Relaxed structures: SrTiO3

In SrTiO3, one Sr atom in 8 was replaced by Ag, Ba or La. All runs used one cell of 40 atoms, in which the atoms and the lattice relaxed.

Ag substituting for Sr in SrTiO3 (Pm-3m), 1 in 8, relaxed in PBEsol (VASP):
{"group": "Pm-3m", "cell": {"a": 7.783}, "sites": [["Ag", "1a", 0, 0, 0], ["O", "12i", 0, 0.2542, 0.2542], ["O", "12j", 0.2507, 0.2507, 0.5], ["Sr", "1b", 0.5, 0.5, 0.5], ["Sr", "3c", 0, 0.5, 0.5], ["Sr", "3d", 0, 0, 0.5], ["Ti", "8g", 0.2485, 0.2485, 0.2485]]}

Ba substituting for Sr in SrTiO3 (Pm-3m), 1 in 8, relaxed in PBEsol (VASP):
{"group": "Pm-3m", "cell": {"a": 7.815}, "sites": [["Ba", "1a", 0, 0, 0], ["O", "12i", 0, 0.2533, 0.2533], ["O", "12j", 0.2513, 0.2513, 0.5], ["Sr", "1b", 0.5, 0.5, 0.5], ["Sr", "3c", 0, 0.5, 0.5], ["Sr", "3d", 0, 0, 0.5], ["Ti", "8g", 0.2513, 0.2513, 0.2513]]}
